Relaxed structures: ZnTe

In ZnTe, a fraction x of the Zn atoms was replaced by Cd. Every composition used one cell of 8 atoms with 4 of these sites, and the atoms and the lattice relaxed.

ZnTe (P42/mnm), relaxed in SOGGA11 (VASP):
{"group": "P4_2/mnm", "cell": {"a": 7.629, "c": 4.439}, "sites": [["Te", "4g", 0.1864, 0.8136, 0], ["Zn", "4f", 0.1711, 0.1711, 0]]}

ZnTe (P42/mnm), relaxed in rev-vdW-DF2 (CP2K):
{"group": "P4_2/mnm", "cell": {"a": 7.523, "c": 4.401}, "sites": [["Te", "4g", 0.1864, 0.8136, 0], ["Zn", "4f", 0.1742, 0.1742, 0]]}

Zn3CdTe4 (Amm2), relaxed in r2SCAN (our DFT code):
{"group": "Amm2", "cell": {"a": 4.412, "b": 10.614, "c": 10.859}, "sites": [["Cd", "2a", 0, 0, 0.1719], ["Te", "2b", 0.5, 0, 0.326], ["Te", "2b", 0.5, 0, 0.6888], ["Te", "4d", 0, 0.1923, 0.99], ["Zn", "2a", 0, 0, 0.8254], ["Zn", "4e", 0.5, 0.1717, 0.5039]]}

Zn3CdTe4 (Amm2), relaxed in PBEsol (our DFT code):
{"group": "Amm2", "cell": {"a": 4.371, "b": 10.539, "c": 10.777}, "sites": [["Cd", "2a", 0, 0, 0.1725], ["Te", "2b", 0.5, 0, 0.3268], ["Te", "2b", 0.5, 0, 0.6876], ["Te", "4d", 0, 0.1909, 0.9902], ["Zn", "2a", 0, 0, 0.8247], ["Zn", "4e", 0.5, 0.1726, 0.504]]}

Zn3CdTe4 (Amm2), relaxed in SOGGA11 (VASP):
{"group": "Amm2", "cell": {"a": 4.498, "b": 10.888, "c": 11.189}, "sites": [["Cd", "2a", 0, 0, 0.1733], ["Te", "2b", 0.5, 0, 0.3303], ["Te", "2b", 0.5, 0, 0.6856], ["Te", "4d", 0, 0.1889, 0.9893], ["Zn", "2a", 0, 0, 0.8233], ["Zn", "4e", 0.5, 0.1725, 0.5044]]}

ZnCdTe2 (Pmn21), relaxed in r2SCAN (our DFT code):
{"group": "Pmn2_1", "cell": {"a": 4.483, "b": 7.878, "c": 7.287}, "sites": [["Cd", "2a", 0, 0.95, 0.8625], ["Te", "2a", 0, 0.5915, 0.7669], ["Te", "2a", 0, 0.8713, 0.2407], ["Zn", "2a", 0, 0.5416, 0.1299]]}

ZnCdTe2 (Pmn21), relaxed in PBEsol (our DFT code):
{"group": "Pmn2_1", "cell": {"a": 4.445, "b": 7.748, "c": 7.134}, "sites": [["Cd", "2a", 0, 0.9588, 0.874], ["Te", "2a", 0, 0.6025, 0.756], ["Te", "2a", 0, 0.8604, 0.2512], ["Zn", "2a", 0, 0.5333, 0.1188]]}

ZnCdTe2 (Pmn21), relaxed in SOGGA11 (VASP):
{"group": "Pmn2_1", "cell": {"a": 4.576, "b": 8.067, "c": 7.845}, "sites": [["Cd", "2a", 0, 0.9224, 0.8276], ["Te", "2a", 0, 0.5568, 0.8115], ["Te", "2a", 0, 0.9053, 0.1954], ["Zn", "2a", 0, 0.5671, 0.1655]]}

ZnCdTe2 (Pmn21), relaxed in rev-vdW-DF2 (CP2K):
{"group": "Pmn2_1", "cell": {"a": 4.515, "b": 7.895, "c": 7.269}, "sites": [["Cd", "2a", 0, 0.9641, 0.8793], ["Te", "2a", 0, 0.6074, 0.7547], ["Te", "2a", 0, 0.8563, 0.2515], ["Zn", "2a", 0, 0.5264, 0.1145]]}

ZnCd3Te4 (Amm2), relaxed in r2SCAN (our DFT code):
{"group": "Amm2", "cell": {"a": 4.575, "b": 11.245, "c": 10.968}, "sites": [["Cd", "2a", 0, 0, 0.8291], ["Cd", "4e", 0.5, 0.1749, 0.4949], ["Te", "2b", 0.5, 0, 0.3017], ["Te", "2b", 0.5, 0, 0.6837], ["Te", "4d", 0, 0.1811, 0.0113], ["Zn", "2a", 0, 0, 0.1731]]}

ZnCd3Te4 (Amm2), relaxed in PBEsol (our DFT code):
{"group": "Amm2", "cell": {"a": 4.523, "b": 11.155, "c": 10.881}, "sites": [["Cd", "2a", 0, 0, 0.8281], ["Cd", "4e", 0.5, 0.1758, 0.4951], ["Te", "2b", 0.5, 0, 0.3036], ["Te", "2b", 0.5, 0, 0.6821], ["Te", "4d", 0, 0.1797, 0.0109], ["Zn", "2a", 0, 0, 0.1743]]}

ZnCd3Te4 (Amm2), relaxed in SOGGA11 (VASP):
{"group": "Amm2", "cell": {"a": 4.668, "b": 11.626, "c": 11.298}, "sites": [["Cd", "2a", 0, 0, 0.8292], ["Cd", "4e", 0.5, 0.1753, 0.4953], ["Te", "2b", 0.5, 0, 0.3039], ["Te", "2b", 0.5, 0, 0.6802], ["Te", "4d", 0, 0.1775, 0.0117], ["Zn", "2a", 0, 0, 0.1726]]}

CdTe (P42/mnm), relaxed in SOGGA11 (VASP):
{"group": "P4_2/mnm", "cell": {"a": 8.24, "c": 4.773}, "sites": [["Cd", "4f", 0.1746, 0.1746, 0], ["Te", "4g", 0.1825, 0.8175, 0]]}

CdTe (P42/mnm), relaxed in rev-vdW-DF2 (CP2K):
{"group": "P4_2/mnm", "cell": {"a": 8.036, "c": 4.711}, "sites": [["Cd", "4f", 0.1762, 0.1762, 0], ["Te", "4g", 0.1843, 0.8157, 0]]}
